Computed properties of Ba2CuCrF8 (Fmmm)

The starting structure is that of SrCrF4 (I4/mcm), with Sr replaced by Ba and half of the Cr replaced by Cu in one ordered arrangement.

Method
The geometry is from PBE (VASP, 520 eV cutoff) under symmetry constraints. Values from the machine-learned potential PET-OMat-S follow a separate relaxation.

Computing times, on virtual CPUs of a shared server
Method | k-points | One run
PBE (VASP) | 6×6×6 | 6.8 min on 16 CPUs
PET-OMat-S | n/a | under 1 s on 1 CPU
One run is the wall time to compute the 12-atom cell from scratch, at fixed geometry with those k-points, plus any analysis of its bands, orbitals and charges, which differs between methods.

The density of states is a broadened average over interpolated bands, and can be 20% or more from the value at the Fermi level itself. The orbitals' densities at the program's own Fermi level add up to more than the PBE density of states. Two such values in three are over 10% too low, and some by half. PBE often misses the gap of magnetic compounds like this one. The spins were started parallel, and another order may lie lower. The k-mesh alone can make changes of about 3% in the density of states, so its trend here is hardly resolved.

Properties
Property | PBE | PET-OMat-S
Formation energy (eV/atom) | −2.909 | n/a
Spin moment per atom (μB) | 0.38 | n/a
Volume per atom (Å³) | 17.42 | 17.40
Bulk modulus (GPa) | n/a | 53
Density of states within 0.4 eV of E_F (states/eV per atom) | 0.39 | n/a

It has no band gap in PBE, and the states at the Fermi level are mainly Cr d and Cu d.

Stability
At 0 K, PET-OMat-S finds no imaginary vibration in a supercell of 24 atoms.

Structure
The crystal is orthorhombic, Fmmm (No. 69), with a = 8.640 Å, b = 8.653 Å, c = 11.185 Å. Its sites are F 16n (0.337, 0, 0.1221), 16m (0, 0.160, 0.1213); Cr 4a (0, 0, 0); Cu 4b (0, 0, 1/2); Ba 8f (1/4, 1/4, 1/4).